Relaxed structures: TaNbSn4

In TaNbSn4, one Sn atom in 16 was replaced by As or Pb. All runs used one cell of 24 atoms, in which the atoms and the lattice relaxed.

TaNbSn4 (I4/mcm), relaxed in r2SCAN+SOC:
{"group": "I4/mcm", "cell": {"a": 6.9, "c": 11.407}, "sites": [["Nb", "4a", 0, 0, 0.25], ["Sn", "16l", 0.1555, 0.3445, 0.1301], ["Ta", "4c", 0, 0, 0]]}

TaNbSn4 (I4/mcm), relaxed in HSE06:
{"group": "I4/mcm", "cell": {"a": 6.883, "c": 11.347}, "sites": [["Nb", "4a", 0, 0, 0.25], ["Sn", "16l", 0.1554, 0.3446, 0.1309], ["Ta", "4c", 0, 0, 0]]}

As substituting for Sn in TaNbSn4 (I4/mcm), 1 in 16, relaxed in r2SCAN:
24
Lattice="0.0386 6.8613 0.0145 6.8613 0.0386 0.0145 -0.0241 -0.0241 -11.3829" pbc="T T T"
Ta 3.381 3.475 -11.343
Ta 0.063 6.792 -11.343
As 1.078 4.489 -9.998
Sn 2.373 1.081 -9.893
Sn 5.848 2.437 -9.865
Sn 4.531 5.823 -9.879
Nb 3.391 3.485 -8.538
Nb 0.074 6.802 -8.538
Sn 4.505 1.094 -7.182
Sn 1.052 2.36 -7.167
Sn 5.81 4.502 -7.153
Sn 2.428 5.839 -7.133
Ta 3.435 3.44 -5.684
Ta 0.028 6.846 -5.684
Sn 4.482 1.071 -4.2
Sn 1.06 2.352 -4.201
Sn 5.802 4.51 -4.187
Sn 2.382 5.794 -4.188
Nb 3.425 3.435 -2.815
Nb 6.885 6.875 -2.8
Sn 2.356 1.075 -1.465
Sn 1.017 4.429 -1.477
Sn 4.525 5.806 -1.451
Sn 5.769 2.358 -1.43

As substituting for Sn in TaNbSn4 (I4/mcm), 1 in 16, relaxed in PBEsol:
24
Lattice="0.0356 6.7965 0.011 6.7965 0.0356 0.011 -0.0182 -0.0182 -11.3171" pbc="T T T"
Ta 3.353 3.446 -11.282
Ta 0.066 6.733 -11.282
As 1.074 4.455 -9.887
Sn 2.347 1.081 -9.837
Sn 5.804 2.424 -9.811
Sn 4.497 5.763 -9.826
Nb 3.359 3.453 -8.498
Nb 0.072 6.74 -8.498
Sn 4.477 1.096 -7.155
Sn 1.055 2.332 -7.137
Sn 5.748 4.471 -7.126
Sn 2.391 5.772 -7.104
Ta 3.404 3.408 -5.657
Ta 0.027 6.784 -5.657
Sn 4.451 1.071 -4.18
Sn 1.058 2.325 -4.177
Sn 5.741 4.474 -4.166
Sn 2.345 5.726 -4.162
Nb 3.394 3.403 -2.804
Nb 6.819 6.81 -2.793
Sn 2.326 1.073 -1.465
Sn 1.021 4.401 -1.46
Sn 4.489 5.742 -1.454
Sn 5.704 2.323 -1.429

As substituting for Sn in TaNbSn4 (I4/mcm), 1 in 16, relaxed in r2SCAN+SOC:
24
Lattice="0.0387 6.8577 0.0145 6.8577 0.0387 0.0145 -0.0242 -0.0242 -11.3904" pbc="T T T"
Ta 3.378 3.472 -11.351
Ta 0.063 6.788 -11.351
As 1.076 4.485 -10.004
Sn 2.373 1.079 -9.901
Sn 5.845 2.435 -9.872
Sn 4.527 5.821 -9.886
Nb 3.389 3.484 -8.545
Nb 0.074 6.798 -8.545
Sn 4.503 1.094 -7.187
Sn 1.052 2.358 -7.172
Sn 5.807 4.5 -7.157
Sn 2.426 5.836 -7.137
Ta 3.433 3.438 -5.687
Ta 0.028 6.842 -5.687
Sn 4.479 1.069 -4.203
Sn 1.06 2.35 -4.205
Sn 5.799 4.508 -4.191
Sn 2.382 5.792 -4.191
Nb 3.424 3.433 -2.817
Nb 6.881 6.872 -2.802
Sn 2.355 1.074 -1.465
Sn 1.017 4.427 -1.476
Sn 4.522 5.803 -1.451
Sn 5.768 2.358 -1.43

As substituting for Sn in TaNbSn4 (I4/mcm), 1 in 16, relaxed in HSE06:
24
Lattice="0.0369 6.8387 0.0156 6.8387 0.0369 0.0156 -0.026 -0.026 -11.3287" pbc="T T T"
Ta 3.369 3.462 -11.29
Ta 0.061 6.77 -11.29
As 1.069 4.47 -9.918
Sn 2.36 1.078 -9.842
Sn 5.832 2.431 -9.815
Sn 4.515 5.798 -9.826
Nb 3.379 3.47 -8.497
Nb 0.069 6.78 -8.497
Sn 4.487 1.086 -7.157
Sn 1.047 2.353 -7.14
Sn 5.791 4.485 -7.124
Sn 2.419 5.82 -7.112
Ta 3.421 3.427 -5.656
Ta 0.026 6.822 -5.656
Sn 4.466 1.065 -4.172
Sn 1.054 2.341 -4.172
Sn 5.779 4.492 -4.157
Sn 2.37 5.771 -4.159
Nb 3.412 3.421 -2.801
Nb 6.859 6.849 -2.785
Sn 2.347 1.07 -1.467
Sn 1.015 4.416 -1.464
Sn 4.508 5.785 -1.452
Sn 5.749 2.348 -1.432

Pb substituting for Sn in TaNbSn4 (I4/mcm), 1 in 16, relaxed in r2SCAN:
24
Lattice="-0.0107 6.9144 -0.0044 6.9144 -0.0107 -0.0044 0.0073 0.0073 -11.4186" pbc="T T T"
Sn 2.381 1.069 -9.936
Sn 5.765 2.303 -9.945
Pb 1.078 4.54 -9.942
Sn 4.521 5.833 -9.94
Nb 6.908 0.006 -8.555
Nb 3.469 3.445 -8.555
Sn 4.526 1.063 -7.18
Sn 1.08 2.383 -7.186
Sn 5.835 4.532 -7.191
Sn 2.387 5.849 -7.187
Ta 0.004 0.007 -5.707
Ta 3.459 3.456 -5.712
Sn 4.533 1.071 -4.219
Sn 1.078 2.39 -4.224
Sn 5.842 4.529 -4.228
Sn 2.388 5.85 -4.226
Nb 0.004 0.012 -2.857
Nb 3.464 3.456 -2.862
Sn 2.386 1.076 -1.489
Sn 5.85 2.387 -1.495
Sn 1.087 4.549 -1.53
Sn 4.528 5.838 -1.494
Ta 6.906 0.008 -0.021
Ta 3.47 3.443 -0.021

Pb substituting for Sn in TaNbSn4 (I4/mcm), 1 in 16, relaxed in PBEsol:
24
Lattice="-0.0108 6.8513 -0.0044 6.8513 -0.0108 -0.0044 0.0073 0.0073 -11.3577" pbc="T T T"
Sn 2.353 1.067 -9.878
Sn 5.708 2.277 -9.886
Pb 1.07 4.501 -9.884
Sn 4.487 5.773 -9.883
Nb 6.845 0.006 -8.51
Nb 3.437 3.414 -8.51
Sn 1.082 2.35 -7.154
Sn 5.77 4.502 -7.159
Sn 2.352 5.783 -7.154
Sn 4.497 1.066 -7.146
Ta 0.004 0.007 -5.677
Ta 3.427 3.425 -5.682
Sn 4.507 1.076 -4.193
Sn 1.082 2.354 -4.197
Sn 5.775 4.502 -4.202
Sn 2.351 5.782 -4.201
Nb 0.004 0.012 -2.841
Nb 3.432 3.425 -2.845
Sn 2.359 1.071 -1.485
Sn 5.792 2.361 -1.492
Sn 1.081 4.512 -1.522
Sn 4.491 5.78 -1.49
Ta 6.843 0.007 -0.02
Ta 3.438 3.412 -0.02

Pb substituting for Sn in TaNbSn4 (I4/mcm), 1 in 16, relaxed in r2SCAN+SOC:
24
Lattice="-0.0074 6.9106 -0.004 6.9106 -0.0074 -0.004 0.0066 0.0066 -11.4283" pbc="T T T"
Sn 5.764 2.305 -9.952
Pb 1.085 4.544 -9.96
Sn 2.385 1.068 -9.944
Sn 4.52 5.837 -9.948
Nb 6.907 0.006 -8.562
Nb 3.465 3.448 -8.562
Sn 4.525 1.066 -7.186
Sn 1.079 2.382 -7.192
Sn 5.833 4.53 -7.196
Sn 2.389 5.848 -7.19
Ta 0.004 0.006 -5.712
Ta 3.457 3.455 -5.716
Sn 4.532 1.073 -4.222
Sn 1.08 2.385 -4.227
Sn 5.836 4.532 -4.231
Sn 2.386 5.845 -4.229
Nb 0.003 0.011 -2.858
Nb 3.462 3.455 -2.862
Sn 2.389 1.07 -1.489
Sn 5.849 2.39 -1.494
Sn 1.08 4.539 -1.535
Sn 4.522 5.841 -1.492
Ta 6.904 0.009 -0.019
Ta 3.468 3.445 -0.019

Pb substituting for Sn in TaNbSn4 (I4/mcm), 1 in 16, relaxed in HSE06:
24
Lattice="-0.0095 6.8953 -0.0048 6.8953 -0.0095 -0.0048 0.0081 0.0081 -11.3659" pbc="T T T"
Sn 2.382 1.062 -9.882
Sn 5.749 2.296 -9.89
Pb 1.084 4.536 -9.892
Sn 4.505 5.825 -9.887
Nb 6.89 0.007 -8.517
Nb 3.459 3.438 -8.517
Sn 4.515 1.062 -7.156
Sn 1.081 2.373 -7.164
Sn 5.816 4.524 -7.169
Sn 2.381 5.833 -7.163
Ta 0.004 0.007 -5.682
Ta 3.45 3.447 -5.687
Sn 4.523 1.07 -4.191
Sn 1.081 2.377 -4.195
Sn 5.82 4.524 -4.2
Sn 2.38 5.832 -4.198
Nb 0.004 0.012 -2.842
Nb 3.455 3.447 -2.847
Sn 2.389 1.063 -1.491
Sn 5.836 2.384 -1.496
Sn 1.081 4.533 -1.529
Sn 4.506 5.832 -1.496
Ta 6.887 0.008 -0.021
Ta 3.461 3.434 -0.021
